Relaxed structures: Al2Cu

Films of Al2Cu with (10-10) faces were cut to different thicknesses. Each has the bulk's composition, and bare surfaces. Indices refer to the conventional cell of the ordered crystal (P-3m1). On the cubic axes of the simpler crystal in which Al and Cu aren't told apart, (10-10) is of the type {211}. The in-plane lattice was held at the bulk's, and all atoms relaxed.

The (10-10) surface of Al2Cu (P-3m1), 5.0 Å film, relaxed in PBE (Quantum ESPRESSO):
6
Lattice="2.8687 0 0 0 6.2075 0 0 0 17.1511" pbc="T T F"
Al 0 4.441 6.775
Cu 1.434 0.071 7.508
Al 0 2.061 7.775
Al 1.434 4.146 9.376
Cu 0 6.136 9.644
Al 1.434 1.767 10.376

The (10-10) surface of Al2Cu (P-3m1), 7.5 Å film, relaxed in PBE (Quantum ESPRESSO):
9
Lattice="2.8687 0 0 0 6.2075 0 0 0 19.6418" pbc="T T F"
Al 0 4.539 6.724
Cu 1.434 0.139 7.671
Al 0 2.156 7.894
Al 1.434 4.247 9.181
Cu 0 0 9.821
Al 1.434 1.96 10.461
Al 0 4.051 11.748
Cu 1.434 6.069 11.97
Al 0 1.668 12.918

The (10-10) surface of Al2Cu (P-3m1), 10.0 Å film, relaxed in PBE (Quantum ESPRESSO):
12
Lattice="2.8687 0 0 0 6.2075 0 0 0 22.1325" pbc="T T F"
Al 0 4.412 6.681
Cu 1.434 0.028 7.658
Al 0 2.042 7.908
Al 1.434 4.204 9.14
Cu 0 6.192 9.914
Al 1.434 1.974 10.545
Al 0 4.234 11.587
Cu 1.434 0.015 12.218
Al 0 2.003 12.992
Al 1.434 4.165 14.224
Cu 0 6.179 14.475
Al 1.434 1.796 15.452

The (10-10) surface of Al2Cu (P-3m1), 12.5 Å film, relaxed in PBE (Quantum ESPRESSO):
15
Lattice="2.8687 0 0 0 6.2075 0 0 0 24.6232" pbc="T T F"
Al 0 4.351 6.74
Cu 1.434 6.181 7.684
Al 0 1.981 7.972
Al 1.434 4.146 9.157
Cu 0 6.147 9.926
Al 1.434 1.907 10.571
Al 0 4.208 11.574
Cu 1.434 0 12.312
Al 0 1.999 13.049
Al 1.434 4.3 14.052
Cu 0 0.061 14.697
Al 1.434 2.061 15.466
Al 0 4.227 16.651
Cu 1.434 0.026 16.94
Al 0 1.857 17.884
